Relaxed structures: TiPtSe4

In a sheet of TiPtSe4, one Ti atom in 6 was replaced by Nb, In or Ta. All runs used one cell of 36 atoms, in which the atoms and the in-plane lattice relaxed.

A sheet of TiPtSe4, relaxed in r2SCAN:
36
Lattice="0 -12.0522 0 10.8665 6.0261 0 0 0 16.371" pbc="T T F"
Se 1.811 -10.977 6.53
Se 1.811 -4.951 6.53
Se 5.433 -4.951 6.53
Se 9.055 -4.951 6.53
Se 5.433 1.075 6.53
Se 9.055 1.075 6.53
Se 0 -7.981 6.91
Se 3.622 -7.981 6.91
Se 7.244 -7.981 6.91
Se 0 -1.955 6.91
Se 3.622 -1.955 6.91
Se 7.244 -1.954 6.91
Ti 0 -11.655 8.148
Ti 0 -5.629 8.148
Ti 3.622 -5.629 8.148
Ti 7.244 -5.629 8.148
Ti 3.622 0.397 8.148
Ti 7.244 0.397 8.148
Pt 1.811 -9.051 8.245
Pt 1.811 -3.025 8.245
Pt 5.433 -3.025 8.245
Pt 9.055 -3.025 8.245
Pt 5.433 3.001 8.245
Pt 9.055 3.001 8.245
Se 1.811 -6.907 9.554
Se 5.433 -6.907 9.554
Se 9.055 -6.907 9.554
Se 1.811 -0.881 9.554
Se 5.433 -0.881 9.554
Se 9.055 -0.881 9.554
Se 0 -9.899 9.838
Se 3.622 -9.899 9.838
Se 0 -3.873 9.838
Se 3.622 -3.873 9.838
Se 7.244 -3.873 9.838
Se 7.244 2.153 9.838

A sheet of TiPtSe4, relaxed in PBEsol:
36
Lattice="0 -11.7977 0 10.7251 5.8988 0 0 0 16.371" pbc="T T F"
Se 1.788 -10.759 6.492
Se 1.788 -4.86 6.492
Se 5.363 -4.86 6.492
Se 8.938 -4.86 6.492
Se 5.363 1.039 6.492
Se 8.938 1.039 6.492
Se 0 -7.802 6.928
Se 3.575 -7.802 6.928
Se 7.15 -7.802 6.928
Se 0 -1.903 6.928
Se 3.575 -1.903 6.928
Se 7.15 -1.903 6.928
Ti 0 -11.371 8.138
Ti 0 -5.472 8.138
Ti 3.575 -5.472 8.138
Ti 7.15 -5.472 8.138
Ti 3.575 0.426 8.138
Ti 7.15 0.426 8.138
Pt 1.788 -8.9 8.251
Pt 1.788 -3.001 8.251
Pt 5.363 -3.001 8.251
Pt 8.938 -3.001 8.251
Pt 5.363 2.898 8.251
Pt 8.938 2.898 8.251
Se 1.788 -6.75 9.54
Se 5.363 -6.75 9.54
Se 8.938 -6.75 9.54
Se 1.788 -0.851 9.54
Se 5.363 -0.851 9.54
Se 8.938 -0.851 9.54
Se 0 -9.695 9.876
Se 3.575 -9.695 9.876
Se 0 -3.796 9.876
Se 3.575 -3.796 9.876
Se 7.15 -3.796 9.876
Se 7.15 2.103 9.876

Nb substituting for Ti in a sheet of TiPtSe4, 1 in 6, relaxed in r2SCAN:
36
Lattice="0 -12.0766 0 10.8625 6.0383 0 0 0 16.371" pbc="T T F"
Se 1.833 -10.994 6.505
Se 5.435 -4.962 6.528
Se 9.03 -4.955 6.505
Se 1.812 -4.949 6.527
Se 5.427 1.077 6.528
Se 9.05 1.089 6.527
Se 0 -7.981 6.894
Se 3.616 -7.995 6.91
Se 7.236 -7.997 6.903
Se 3.626 -1.959 6.903
Se 7.247 -1.956 6.91
Se 0 -1.945 6.905
Ti 0 -5.641 8.141
Ti 3.616 -5.64 8.143
Ti 7.247 0.398 8.143
Nb 0 -11.6 8.16
Pt 1.793 -9.087 8.243
Ti 7.202 -5.662 8.167
Pt 1.812 -3.033 8.243
Pt 5.432 -3.039 8.246
Pt 9.069 -3.049 8.243
Ti 3.66 0.377 8.167
Pt 5.431 2.999 8.246
Pt 9.051 3.005 8.243
Se 1.816 -6.924 9.542
Se 9.047 -0.886 9.542
Se 5.43 -6.929 9.56
Se 9.049 -6.927 9.56
Se 1.813 -0.889 9.56
Se 5.432 -0.891 9.56
Se 3.622 -9.931 9.839
Se 0 -3.893 9.835
Se 3.616 -3.893 9.836
Se 7.241 -3.893 9.839
Se 7.246 2.145 9.836
Se 0 -9.872 9.913

Nb substituting for Ti in a sheet of TiPtSe4, 1 in 6, relaxed in PBEsol:
36
Lattice="0 -11.812 0 10.7095 5.906 0 0 0 16.371" pbc="T T F"
Se 1.808 -10.774 6.463
Se 1.789 -4.865 6.487
Se 5.363 -4.87 6.489
Se 8.902 -4.868 6.463
Se 5.347 1.036 6.489
Se 8.92 1.041 6.487
Se 0 -7.795 6.911
Se 3.567 -7.804 6.926
Se 7.133 -7.809 6.919
Se 0 -1.913 6.912
Se 3.576 -1.903 6.919
Se 7.142 -1.898 6.926
Nb 0 -11.334 8.145
Ti 0 -5.475 8.133
Ti 3.57 -5.475 8.136
Ti 7.139 0.431 8.136
Pt 1.773 -8.926 8.247
Ti 7.116 -5.488 8.152
Pt 1.788 -3.011 8.249
Pt 8.936 -3.02 8.247
Ti 3.594 0.418 8.152
Pt 8.922 2.895 8.249
Pt 5.358 -3.009 8.255
Pt 5.352 2.897 8.255
Se 1.792 -6.754 9.532
Se 5.357 -6.76 9.549
Se 5.353 -0.854 9.549
Se 8.918 -0.848 9.532
Se 8.916 -6.768 9.552
Se 1.793 -0.862 9.552
Se 0 -9.659 9.934
Se 3.569 -9.715 9.883
Se 0 -3.813 9.879
Se 3.567 -3.809 9.878
Se 7.14 -3.809 9.883
Se 7.143 2.097 9.878

In substituting for Ti in a sheet of TiPtSe4, 1 in 6, relaxed in r2SCAN:
36
Lattice="0 -12.2538 0 10.8972 6.1269 0 0 0 16.371" pbc="T T F"
Se 1.815 -5.035 6.525
Se 5.431 -4.987 6.533
Se 5.466 1.14 6.533
Se 9.082 1.091 6.525
Se 1.891 -11.047 6.604
Se 9.007 -4.92 6.604
Se 0 -8.067 6.889
Se 3.679 -8.057 6.869
Se 7.268 -8.115 6.905
Se 0 -2.166 6.855
Se 3.629 -1.988 6.905
Se 7.218 -1.93 6.869
Ti 0 -5.724 8.145
Ti 3.634 -5.736 8.116
Ti 7.256 -5.725 8.118
Ti 3.641 0.402 8.118
Ti 7.263 0.391 8.116
Pt 5.438 -9.175 8.233
Pt 1.85 -9.068 8.236
Pt 5.459 -3.048 8.233
Pt 9.047 -2.941 8.236
In 0 -12.202 8.318
Pt 1.853 -3.121 8.255
Pt 9.044 3.006 8.255
Se 5.362 -7.038 9.545
Se 5.535 -0.911 9.545
Se 1.795 -6.969 9.584
Se 9.103 -0.842 9.584
Se 0 -9.955 9.681
Se 8.833 -7.179 9.685
Se 2.064 -1.052 9.685
Se 3.616 -10.043 9.795
Se 3.673 -3.97 9.817
Se 0 -3.938 9.822
Se 7.281 -3.916 9.795
Se 7.224 2.157 9.817

In substituting for Ti in a sheet of TiPtSe4, 1 in 6, relaxed in PBEsol:
36
Lattice="0 -11.9945 0 10.7726 5.9972 0 0 0 16.371" pbc="T T F"
Se 1.793 -4.946 6.485
Se 5.374 -4.895 6.482
Se 5.399 1.102 6.482
Se 8.979 1.051 6.485
Se 1.856 -10.829 6.586
Se 8.917 -4.832 6.586
Se 0 -7.887 6.921
Se 3.638 -7.881 6.879
Se 7.183 -7.93 6.918
Se 0 -2.14 6.852
Se 3.589 -1.933 6.918
Se 7.134 -1.884 6.879
Ti 0 -5.558 8.137
Ti 3.601 -5.569 8.097
Ti 7.164 -5.559 8.112
Ti 3.609 0.439 8.112
Ti 7.171 0.428 8.097
Pt 1.841 -8.898 8.25
Pt 5.394 -3.028 8.231
Pt 8.931 -2.901 8.25
Pt 5.378 2.97 8.231
Pt 1.835 -3.096 8.255
Pt 8.937 2.901 8.255
In 0 -11.961 8.354
Se 5.297 -6.878 9.521
Se 5.476 -0.881 9.521
Se 1.78 -6.797 9.572
Se 8.993 -0.8 9.572
Se 0 -9.738 9.714
Se 8.684 -7.03 9.685
Se 2.089 -1.033 9.685
Se 3.584 -9.829 9.837
Se 3.63 -3.892 9.849
Se 7.188 -3.832 9.837
Se 7.143 2.106 9.849
Se 0 -3.844 9.853

Ta substituting for Ti in a sheet of TiPtSe4, 1 in 6, relaxed in r2SCAN:
36
Lattice="0 -12.0759 0 10.867 6.038 0 0 0 16.371" pbc="T T F"
Se 1.824 -11 6.514
Se 5.433 -4.962 6.523
Se 9.043 -4.962 6.514
Se 1.812 -4.947 6.528
Se 5.434 1.076 6.523
Se 9.055 1.091 6.528
Se 0 -7.977 6.896
Se 3.615 -7.995 6.91
Se 7.236 -7.994 6.901
Se 3.631 -1.956 6.901
Se 7.252 -1.957 6.91
Se 0 -1.94 6.904
Ti 0 -5.64 8.145
Ti 3.61 -5.64 8.144
Ti 7.257 0.398 8.144
Ta 0 -11.619 8.161
Pt 1.794 -9.084 8.244
Ti 7.185 -5.657 8.163
Pt 1.813 -3.03 8.243
Pt 5.435 -3.041 8.245
Pt 9.073 -3.047 8.244
Ti 3.682 0.381 8.163
Pt 5.432 2.997 8.245
Pt 9.054 3.008 8.243
Se 1.816 -6.923 9.544
Se 9.051 -0.885 9.544
Se 5.433 -6.928 9.56
Se 9.058 -6.919 9.556
Se 1.809 -0.881 9.556
Se 5.434 -0.89 9.56
Se 3.627 -9.932 9.838
Se 0 -3.89 9.836
Se 3.618 -3.891 9.835
Se 7.24 -3.894 9.838
Se 7.25 2.147 9.835
Se 0 -9.89 9.911

Ta substituting for Ti in a sheet of TiPtSe4, 1 in 6, relaxed in PBEsol:
36
Lattice="0 -11.809 0 10.7153 5.9045 0 0 0 16.371" pbc="T T F"
Se 1.803 -10.778 6.466
Se 1.789 -4.865 6.489
Se 5.361 -4.871 6.486
Se 8.912 -4.874 6.466
Se 5.355 1.033 6.486
Se 8.926 1.039 6.489
Se 0 -7.789 6.914
Se 3.568 -7.803 6.926
Se 7.135 -7.806 6.918
Se 0 -1.908 6.91
Se 3.581 -1.902 6.918
Se 7.147 -1.898 6.926
Ta 0 -11.342 8.144
Ti 0 -5.471 8.138
Ti 3.568 -5.473 8.137
Ti 7.105 -5.482 8.149
Ti 3.611 0.423 8.149
Ti 7.148 0.431 8.137
Pt 1.775 -8.923 8.249
Pt 1.788 -3.008 8.249
Pt 8.941 -3.019 8.249
Pt 8.927 2.897 8.249
Pt 5.36 -3.01 8.254
Pt 5.355 2.894 8.254
Se 1.793 -6.752 9.534
Se 5.361 -6.757 9.548
Se 8.925 -6.758 9.548
Se 1.791 -0.854 9.548
Se 5.354 -0.852 9.548
Se 8.923 -0.848 9.534
Se 0 -9.669 9.937
Se 3.576 -9.713 9.882
Se 0 -3.809 9.881
Se 3.568 -3.807 9.878
Se 7.14 -3.809 9.882
Se 7.147 2.097 9.878
